Relaxed structures: Co2AgAu

A uniaxial stress strained Co2AgAu along [1-100]. Positive strain is tensile. The atoms and the rest of the lattice relaxed, so that the only stress is the imposed one.

Co2AgAu (P-6m2), spin-polarized, unstable to distortion according to a learned potential, relaxed in PBEsol:
{"group": "P-6m2", "cell": {"a": 2.712, "c": 17.58}, "sites": [["Ag", "2g", 0, 0, 0.3744], ["Au", "2g", 0, 0, 0.1244], ["Co", "1e", "2/3", "1/3", 0], ["Co", "1f", "2/3", "1/3", 0.5], ["Co", "2i", "2/3", "1/3", 0.2488]]}

Co2AgAu (P-6m2), +0.75% uniaxial strain along [1-100], spin-polarized, relaxed in PBEsol:
{"group": "Amm2", "cell": {"a": 17.553, "b": 2.701, "c": 4.732}, "sites": [["Ag", "4c", 0.1257, 0, 0.0015], ["Au", "4c", 0.3756, 0, 0.0013], ["Co", "2a", 0, 0, 0.3318], ["Co", "2b", 0.5, 0, 0.332], ["Co", "4c", 0.2513, 0, 0.3319]]}

Co2AgAu (P-6m2), +1.5% uniaxial strain along [1-100], spin-polarized, relaxed in PBEsol:
{"group": "Amm2", "cell": {"a": 17.521, "b": 2.691, "c": 4.767}, "sites": [["Ag", "4c", 0.1257, 0, 0.0028], ["Au", "4c", 0.3756, 0, 0.0025], ["Co", "2a", 0, 0, 0.3305], ["Co", "2b", 0.5, 0, 0.3308], ["Co", "4c", 0.2513, 0, 0.3308]]}

Co2AgAu (P-6m2), +2.25% uniaxial strain along [1-100], spin-polarized, relaxed in PBEsol:
{"group": "Amm2", "cell": {"a": 17.487, "b": 2.683, "c": 4.802}, "sites": [["Ag", "4c", 0.1257, 0, 0.0041], ["Au", "4c", 0.3757, 0, 0.0036], ["Co", "2a", 0, 0, 0.3293], ["Co", "2b", 0.5, 0, 0.3297], ["Co", "4c", 0.2513, 0, 0.3295]]}

Co2AgAu (P-6m2), +2.25% uniaxial strain along [1-100], other dimensions held, spin-polarized, relaxed in PBEsol:
{"group": "Amm2", "cell": {"a": 17.582, "b": 2.712, "c": 4.802}, "sites": [["Ag", "4c", 0.1259, 0, 0.0026], ["Au", "4c", 0.3758, 0, 0.0025], ["Co", "2a", 0, 0, 0.3305], ["Co", "2b", 0.5, 0, 0.331], ["Co", "4c", 0.2517, 0, 0.3308]]}
